Relaxed structures: GeSi3O8

In GeSi3O8, every Si atom was replaced by Ti, Sn or Hf. Each began in the structure of GeSi3O8, and the atoms and the lattice relaxed within its symmetry.

GeTi3O8 (C2/m), relaxed in PBE (VASP):
{"group": "C2/m", "cell": {"a": 9.208, "b": 5.923, "c": 4.605, "beta": 90.14}, "sites": [["Ge", "2d", 0, 0.5, 0.5], ["O", "4i", 0.1514, 0.5, 0.7975], ["O", "4i", 0.1517, 0, 0.8094], ["O", "8j", 0.0965, 0.2557, 0.3073], ["Ti", "2c", 0, 0, 0.5], ["Ti", "4e", 0.25, 0.25, 0]]}

GeHf3O8 (C2/m), relaxed in PBE (VASP):
{"group": "C2/m", "cell": {"a": 9.481, "b": 6.326, "c": 4.782, "beta": 90.22}, "sites": [["Ge", "2d", 0, 0.5, 0.5], ["Hf", "2c", 0, 0, 0.5], ["Hf", "4e", 0.25, 0.25, 0], ["O", "4i", 0.1463, 0, 0.8193], ["O", "4i", 0.1505, 0.5, 0.7861], ["O", "8j", 0.0953, 0.267, 0.3126]]}
